Relaxed structures: PbCd4Se5

In PbCd4Se5, every Cd atom was replaced by Mg, Zn or Hg. Each began in the structure of PbCd4Se5, and the atoms and the lattice relaxed within its symmetry.

PbMg4Se5 (Imm2), held on the lattice of PbCd4Se5, relaxed in LDA (VASP):
{"group": "Imm2", "cell": {"a": 4.292, "b": 22.256, "c": 6.096}, "sites": [["Mg", "4d", 0, 0.2059, 0.0063], ["Mg", "4d", 0, 0.392, 0.9993], ["Pb", "2a", 0, 0, 0.0028], ["Se", "2b", 0, 0.5, 0.1828], ["Se", "4d", 0, 0.114, 0.2642], ["Se", "4d", 0, 0.2999, 0.2624]]}
